Relaxed structures: CrPt2Ni

The amount of W in CrPt2Ni was varied, by putting it in place of one Cr atom in cells of 32 and 16 atoms. In each cell the atoms and the lattice relaxed.

CrPt2Ni (P4/mmm), spin-polarized, relaxed in r2SCAN+rVV10:
{"group": "P4/mmm", "cell": {"a": 3.833, "c": 3.678}, "sites": [["Cr", "1a", 0, 0, 0], ["Ni", "1c", 0.5, 0.5, 0], ["Pt", "2e", 0, 0.5, 0.5]]}

CrPt2Ni (P4/mmm), spin-polarized, relaxed in HISS (doubtful):
{"group": "P4/mmm", "cell": {"a": 3.942, "c": 3.652}, "sites": [["Cr", "1a", 0, 0, 0], ["Ni", "1c", 0.5, 0.5, 0], ["Pt", "2e", 0, 0.5, 0.5]]}

W substituting for Cr in CrPt2Ni (P4/mmm), 12.5% W, spin-polarized, relaxed in r2SCAN:
{"group": "I4/mmm", "cell": {"a": 7.692, "c": 14.869}, "sites": [["Cr", "2b", 0, 0, 0.5], ["Cr", "4c", 0, 0.5, 0], ["Cr", "4d", 0, 0.5, 0.25], ["Cr", "4e", 0, 0, 0.2512], ["Ni", "8f", 0.25, 0.25, 0.25], ["Ni", "8h", 0.2452, 0.2452, 0], ["Pt", "16n", 0, 0.2496, 0.1249], ["Pt", "16n", 0, 0.25, 0.3752], ["W", "2a", 0, 0, 0]]}

W substituting for Cr in CrPt2Ni (P4/mmm), 12.5% W, spin-polarized, relaxed in PBEsol:
{"group": "I4/mmm", "cell": {"a": 7.609, "c": 14.782}, "sites": [["Cr", "2b", 0, 0, 0.5], ["Cr", "4c", 0, 0.5, 0], ["Cr", "4d", 0, 0.5, 0.25], ["Cr", "4e", 0, 0, 0.2514], ["Ni", "8f", 0.25, 0.25, 0.25], ["Ni", "8h", 0.2457, 0.2457, 0], ["Pt", "16n", 0, 0.2499, 0.3754], ["Pt", "16n", 0, 0.2503, 0.1256], ["W", "2a", 0, 0, 0]]}

W substituting for Cr in CrPt2Ni (P4/mmm), 12.5% W, spin-polarized, relaxed in r2SCAN+rVV10:
{"group": "I4/mmm", "cell": {"a": 7.663, "c": 14.811}, "sites": [["Cr", "2b", 0, 0, 0.5], ["Cr", "4c", 0, 0.5, 0], ["Cr", "4d", 0, 0.5, 0.25], ["Cr", "4e", 0, 0, 0.2512], ["Ni", "8f", 0.25, 0.25, 0.25], ["Ni", "8h", 0.2454, 0.2454, 0], ["Pt", "16n", 0, 0.2497, 0.1251], ["Pt", "16n", 0, 0.25, 0.3753], ["W", "2a", 0, 0, 0]]}

W substituting for Cr in CrPt2Ni (P4/mmm), 12.5% W, spin-polarized, relaxed in HSE06:
{"group": "I4/mmm", "cell": {"a": 7.781, "c": 14.915}, "sites": [["Cr", "2b", 0, 0, 0.5], ["Cr", "4c", 0, 0.5, 0], ["Cr", "4d", 0, 0.5, 0.25], ["Cr", "4e", 0, 0, 0.2507], ["Ni", "8f", 0.25, 0.25, 0.25], ["Ni", "8h", 0.2477, 0.2477, 0], ["Pt", "16n", 0, 0.2489, 0.1236], ["Pt", "16n", 0, 0.2507, 0.3746], ["W", "2a", 0, 0, 0]]}

W substituting for Cr in CrPt2Ni (P4/mmm), 25% W, spin-polarized, relaxed in r2SCAN:
{"group": "I4/mmm", "cell": {"a": 7.688, "c": 7.487}, "sites": [["Cr", "2b", 0, 0, 0.5], ["Cr", "4c", 0, 0.5, 0], ["Ni", "8h", 0.2455, 0.2455, 0], ["Pt", "16n", 0, 0.2497, 0.2487], ["W", "2a", 0, 0, 0]]}

W substituting for Cr in CrPt2Ni (P4/mmm), 25% W, spin-polarized, relaxed in PBEsol:
{"group": "I4/mmm", "cell": {"a": 7.616, "c": 7.446}, "sites": [["Cr", "2b", 0, 0, 0.5], ["Cr", "4c", 0, 0.5, 0], ["Ni", "8h", 0.2458, 0.2458, 0], ["Pt", "16n", 0, 0.2501, 0.2507], ["W", "2a", 0, 0, 0]]}

W substituting for Cr in CrPt2Ni (P4/mmm), 25% W, spin-polarized, relaxed in r2SCAN+rVV10:
{"group": "I4/mmm", "cell": {"a": 7.66, "c": 7.458}, "sites": [["Cr", "2b", 0, 0, 0.5], ["Cr", "4c", 0, 0.5, 0], ["Ni", "8h", 0.2457, 0.2457, 0], ["Pt", "16n", 0, 0.2497, 0.2492], ["W", "2a", 0, 0, 0]]}

W substituting for Cr in CrPt2Ni (P4/mmm), 25% W, spin-polarized, relaxed in HSE06 (doubtful):
{"group": "I4/mmm", "cell": {"a": 7.783, "c": 7.509}, "sites": [["Cr", "2b", 0, 0, 0.5], ["Cr", "4c", 0, 0.5, 0], ["Ni", "8h", 0.2489, 0.2489, 0], ["Pt", "16n", 0, 0.2495, 0.2435], ["W", "2a", 0, 0, 0]]}

W substituting for Cr in CrPt2Ni (P4/mmm), 25% W, spin-polarized, relaxed in HISS (doubtful):
{"group": "I4/mmm", "cell": {"a": 7.797, "c": 7.511}, "sites": [["Cr", "2b", 0, 0, 0.5], ["Cr", "4c", 0, 0.5, 0], ["Ni", "8h", 0.249, 0.249, 0.5], ["Pt", "16n", 0, 0.2493, 0.2405], ["W", "2a", 0, 0, 0]]}
